Relaxed structures: In7Te10

One point defect at a time was put into In7Te10: In vacancy (site 3 of 3); Te vacancy (site 5 of 5). The perfect cell has 34 atoms. Its lattice was held, and the atoms relaxed.

A neutral In vacancy (site 3 of 3) in In7Te10 (R32), 34-atom cell, spin-polarized, relaxed in PBEsol:
{"group": "R3", "cell": {"a": 14.859, "c": 18.876}, "sites": [["In", "3a", 0, 0, 0.6444], ["In", "9b", 0.0853, 0.7463, 0.5742], ["In", "9b", 0.0993, 0.7633, 0.0795], ["In", "9b", 0.1025, 0.8797, 0.762], ["In", "9b", 0.1881, 0.1018, 0.2384], ["Te", "3a", 0, 0, 0.1598], ["Te", "3a", 0, 0, 0.8004], ["Te", "9b", 0.0011, 0.3942, 0.5118], ["Te", "9b", 0.0343, 0.5672, 0.8956], ["Te", "9b", 0.0447, 0.2047, 0.6202], ["Te", "9b", 0.1292, 0.7621, 0.4268], ["Te", "9b", 0.1608, 0.0415, 0.3803], ["Te", "9b", 0.1637, 0.1553, 0.0008]]}

A neutral Te vacancy (site 5 of 5) in In7Te10 (R32), 34-atom cell, relaxed in PBEsol:
{"group": "R3", "cell": {"a": 14.859, "c": 18.876}, "sites": [["In", "3a", 0, 0, 0.4347], ["In", "3a", 0, 0, 0.5811], ["In", "9b", 0.0011, 0.5885, 0.2513], ["In", "9b", 0.0879, 0.8834, 0.7768], ["In", "9b", 0.0941, 0.7573, 0.0836], ["In", "9b", 0.1507, 0.0888, 0.2284], ["Te", "3a", 0, 0, 0.839], ["Te", "9b", 0.0173, 0.8477, 0.9934], ["Te", "9b", 0.0344, 0.5572, 0.8976], ["Te", "9b", 0.0493, 0.1979, 0.6341], ["Te", "9b", 0.0929, 0.3684, 0.8239], ["Te", "9b", 0.1306, 0.7705, 0.4375], ["Te", "9b", 0.1838, 0.4802, 0.0352]]}
